Crystal record: CaZrSn2Si2 (Imm2)

This crystal was derived from BaZrGe2Si2 (Imm2; itself made from CeGeSi by substitution) by replacing Ba by Ca, then replacing Ge by Sn.

How was it computed?
PBE: plane-wave DFT (VASP), gave the structure
PET-MAD-S 1.6: machine-learned potential, relaxed for itself

Computing times, on virtual CPUs of a shared server
Method | k-points | One run
PBE (VASP) | 9×9×9 | 3.2 min on 2 CPUs
PET-MAD-S 1.6 | n/a | under 1 s on 1 CPU
One run is the wall time to compute the 6-atom cell from scratch, at fixed geometry with those k-points, plus any analysis of its bands, orbitals and charges, which differs between methods.

The cell's proportions changed by 24% as it relaxed. A machine-learned potential finds that this structure, once disturbed, distorts and gains at least 119 meV per atom. The density of states is a broadened average over interpolated bands, and can be 20% or more from the value at the Fermi level itself.

Where are the atoms?
Orthorhombic, Imm2 (No. 44), with a = 3.667 Å, b = 3.825 Å, c = 20.417 Å
Si 2a (0, 0, 0.4985), 2b (0, 1/2, 0.2734)
Sn 2a (0, 0, 0.6767), 2b (0, 1/2, 0.4096)
Zr 2b (1/2, 0, 0.3142)
Ca 2a (0, 0, 0.0716)

What does the calculation predict?
Formation energy (eV/atom): PBE gives −0.145, PET-MAD-S 1.6 gives −0.174
Volume per atom (Å³): PBE gives 23.86, PET-MAD-S 1.6 gives 23.32
Bulk modulus (GPa): PET-MAD-S 1.6 gives 62
Density of states at E_F (states/eV per atom): PBE gives 0.53

It has no band gap in PBE, and the states at the Fermi level are mainly Zr d and Sn p.

What is known of its stability?
At 0 K, PET-MAD-S 1.6 finds it unstable, with imaginary vibration in a supercell of 24 atoms (down to 64i cm⁻¹).